Relaxed structures: ZnSnAs2

In ZnSnAs2, one Zn atom in 8 was replaced by V or W. All runs used one cell of 32 atoms, in which the atoms and the lattice relaxed.

V substituting for Zn in ZnSnAs2 (I-42d), 1 in 8, spin-polarized, relaxed in r2SCAN:
{"group": "I-4", "cell": {"a": 8.328, "c": 23.517}, "sites": [["As", "8g", 0.0107, 0.7383, 0.3125], ["As", "8g", 0.0114, 0.2381, 0.5624], ["As", "8g", 0.0118, 0.2388, 0.0622], ["As", "8g", 0.013, 0.7381, 0.8129], ["Sn", "4e", 0, 0, 0.2502], ["Sn", "4f", 0, 0.5, 0.5002], ["Sn", "8g", 0.2497, 0.2501, 0.3753], ["V", "2d", 0, 0.5, 0.75], ["Zn", "2a", 0, 0, 0], ["Zn", "2b", 0, 0, 0.5], ["Zn", "2c", 0, 0.5, 0.25], ["Zn", "8g", 0.2472, 0.75, 0.3756]]}

V substituting for Zn in ZnSnAs2 (I-42d), 1 in 8, spin-polarized, relaxed in PBEsol:
{"group": "I-4", "cell": {"a": 8.286, "c": 23.445}, "sites": [["As", "8g", 0.0116, 0.7369, 0.3125], ["As", "8g", 0.0126, 0.2367, 0.0625], ["As", "8g", 0.0131, 0.2371, 0.5621], ["As", "8g", 0.0155, 0.733, 0.8125], ["Sn", "4e", 0, 0, 0.2501], ["Sn", "4f", 0, 0.5, 0.0003], ["Sn", "8g", 0.2487, 0.7495, 0.6248], ["V", "2d", 0, 0.5, 0.75], ["Zn", "2a", 0, 0, 0], ["Zn", "2b", 0, 0, 0.5], ["Zn", "2c", 0, 0.5, 0.25], ["Zn", "8g", 0.2466, 0.7502, 0.3756]]}

W substituting for Zn in ZnSnAs2 (I-42d), 1 in 8, relaxed in r2SCAN:
{"group": "I-4", "cell": {"a": 8.323, "c": 23.593}, "sites": [["As", "8g", 0.0096, 0.7373, 0.3132], ["As", "8g", 0.011, 0.2383, 0.5618], ["As", "8g", 0.0129, 0.2375, 0.0623], ["As", "8g", 0.0176, 0.7317, 0.8115], ["Sn", "4e", 0, 0, 0.2516], ["Sn", "4f", 0, 0.5, 0.0003], ["Sn", "8g", 0.2483, 0.25, 0.8754], ["W", "2d", 0, 0.5, 0.75], ["Zn", "2a", 0, 0, 0], ["Zn", "2b", 0, 0, 0.5], ["Zn", "2c", 0, 0.5, 0.25], ["Zn", "8g", 0.2436, 0.7518, 0.3764]]}

W substituting for Zn in ZnSnAs2 (I-42d), 1 in 8, relaxed in PBEsol:
{"group": "I-4", "cell": {"a": 8.292, "c": 23.501}, "sites": [["As", "8g", 0.0104, 0.7358, 0.3133], ["As", "8g", 0.0121, 0.2372, 0.5618], ["As", "8g", 0.0132, 0.2361, 0.0624], ["As", "8g", 0.0216, 0.7303, 0.8115], ["Sn", "4e", 0, 0, 0.2517], ["Sn", "4f", 0, 0.5, 0.0005], ["Sn", "8g", 0.247, 0.2509, 0.875], ["W", "2d", 0, 0.5, 0.75], ["Zn", "2a", 0, 0, 0], ["Zn", "2b", 0, 0, 0.5], ["Zn", "2c", 0, 0.5, 0.25], ["Zn", "8g", 0.2423, 0.7513, 0.3769]]}
